Trigonal Mg2HgZn3O6 from first principles

This crystal was built from Mg2HgZn3Te6 (P3m1; itself made from ZnTe by substitution) by replacing Te by O.

r2SCAN: meta-GGA DFT (our DFT code), gave the structure
HSE06: hybrid DFT (our DFT code), relaxed for itself
PBEsol: plane-wave DFT (our DFT code), relaxed for itself
SevenNet-l3i5: machine-learned potential, relaxed for itself

Computing times, on virtual CPUs of a shared AMD EPYC server
Method | k-points | One run
r2SCAN (our DFT code) | 10×10×2 | 63 s on 1 CPU
PBEsol (our DFT code) | 10×10×2 | 35 s on 1 CPU
r2SCAN+rVV10 (our DFT code) | 10×10×2 | 32 s on 1 CPU
HSEsol (our DFT code) | 5×5×1 | 38 s on 1 CPU
HSE06 (our DFT code) | 5×5×1 | 39 s on 1 CPU
SevenNet-l3i5 | n/a | under 1 s on 1 CPU
One run is the wall time to compute the 12-atom cell from scratch, at fixed geometry with those k-points, plus any analysis of its bands, orbitals and charges, which differs between methods. Semilocal runs correct the energies, forces and stresses of HSEsol (our DFT code) and HSE06 (our DFT code) for a coarse k-mesh, and a single run's time leaves them out.

Spin-orbit coupling is left out of the properties listed below, though the crystal holds Hg. The HSE06 k-mesh is coarse, which can put its gap about 0.05 eV off.

Property | r2SCAN | HSE06 | PBEsol | SevenNet-l3i5
Band gap (eV) | 0.29 | 1.22 | 0.00 | n/a
Formation energy (eV/atom) | −1.772 | −1.653 | −1.626 | −1.583
Volume per atom (Å³) | 12.57 | 12.66 | 12.55 | 13.22
Bulk modulus (GPa) | n/a | n/a | 125 | 111
Harmonic-mean electron mass (m_e) | n/a | 0.349 | n/a | n/a
Harmonic-mean hole mass (m_e) | n/a | 1.15 | n/a | n/a

The r2SCAN gap is so narrow that the bands may be crossed or inverted. Local-orbital PBEsol in the program CP2K has no result, as it failed a test of convergence. TASK in the program GPAW has no result, as it didn't converge within the allowed steps.

At 0 K, r2SCAN finds no imaginary vibration at the zone centre.

The crystal is trigonal (P3m1). Its primitive cell in extended XYZ format, in Å:
12
Lattice="3.2585 0 0 -1.6292 2.8219 0 0 0 16.4098" pbc="T T T"
Mg 0 0 12.542
Mg 1.629 0.941 1.35
Zn 0 1.881 15.181
Zn 0 1.881 6.587
Zn 0 0 3.981
O 0 0 14.508
O 1.629 0.941 11.971
O 0 1.881 8.515
O 0 0 5.94
O 1.629 0.941 3.314
O 0 1.881 0.731
Hg 1.629 0.941 9.735

Mg has 4 O at 1.96 to 1.98 Å; Zn has 4 O at 1.93 to 2.00 Å; Hg has 4 O at 2.24 Å.